Relaxed structures: BeGeN2

In BeGeN2, every Ge atom was replaced by C or Pb. Each began in the structure of BeGeN2, and the atoms and the lattice relaxed within its symmetry.

BePbN2 (I-42d), relaxed in LDA (VASP):
{"group": "I-42d", "cell": {"a": 4.542, "c": 9.03}, "sites": [["Be", "4a", 0, 0, 0], ["N", "8d", 0.1671, 0.75, 0.125], ["Pb", "4b", 0, 0, 0.5]]}

BePbN2 (I-42d), held on the lattice of BeGeN2, relaxed in LDA (VASP):
{"group": "I-42d", "cell": {"a": 4.165, "c": 8.419}, "sites": [["Be", "4a", 0, 0, 0], ["N", "8d", 0.1483, 0.75, 0.125], ["Pb", "4b", 0, 0, 0.5]]}
